Orthorhombic LaZr3 from first principles

This crystal was built from LaSc3 (Cmmm) by replacing Sc by Zr.

We optimised the atoms and lattice with plane-wave PBEsol, keeping the symmetry. For comparison we relaxed it with the hybrid HSE06.

Computing times, on virtual CPUs of a shared AMD EPYC server
Method | k-points | One run
PBEsol | 7×7×11 | 21 s on 1 CPU
r2SCAN | 7×7×11 | 22 s on 1 CPU
HSE06 | 6×6×9 | 36 s on 4 CPUs
One run is the wall time to compute the 4-atom cell from scratch, at fixed geometry with those k-points, plus any analysis of its bands, orbitals and charges, which differs between methods.

PBEsol: This metal's phonons change too much with the k-mesh or smearing to give. The plasma energy is the unscreened one, from the bands' slopes on the Fermi surface, which was sampled on a fine grid of its own, and not on the k-mesh. It is not the plasmon's energy, which is shifted by transitions between bands. Among metals that have been measured, Drude fits to optical data mostly come within 10% of such values for simple and noble metals. They are up to about 40% lower for transition metals and their compounds, and lower still for strongly correlated ones. The mean over directions is a root mean square. The product ρλ of resistivity and mean free path follows from the Fermi surface alone, which was sampled on a fine grid of its own, and not on the k-mesh. It assumes one mean free path λ for all electrons, and gives neither ρ nor λ by itself. The smaller it is, the less resistivity a thin film's or wire's surfaces add. As a guide to real films it is rough: among metals that have been measured, fits to resistivity against thickness match it for some, and are larger for most, at times tenfold. The mean over directions is a harmonic one. HSE06 tends to make a metal's bands too wide and its moments too large, so a GGA is often nearer to measurement.

data_LaZr3
_symmetry_space_group_name_H-M 'Cmmm'
_symmetry_Int_Tables_number 65
_cell_length_a 6.37
_cell_length_b 9.434
_cell_length_c 3.213
_cell_angle_alpha 90
_cell_angle_beta 90
_cell_angle_gamma 90
loop_
_atom_site_label
_atom_site_fract_x
_atom_site_fract_y
_atom_site_fract_z
Zr1 0 0.5 0
Zr2 0.25 0.25 0.5
La1 0 0 0

Formation energy (eV/atom): PBEsol gives 0.166, HSE06 gives 0.268
Volume per atom (Å³): PBEsol gives 24.13, HSE06 gives 25.61
Drude plasma energy (mean over directions), in eV: PBEsol gives 5.16
Resistivity times mean free path, ρλ (mean over directions), in 10⁻¹⁶ Ω m²: PBEsol gives 8.15

It has no band gap in PBEsol, and the states at the Fermi level are mainly Zr d. It has none in HSE06 either.

At 0 K, PBEsol finds an imaginary vibration in a supercell of 64 atoms, which may only come from too few k-points. In PBEsol it is unstable against its elements.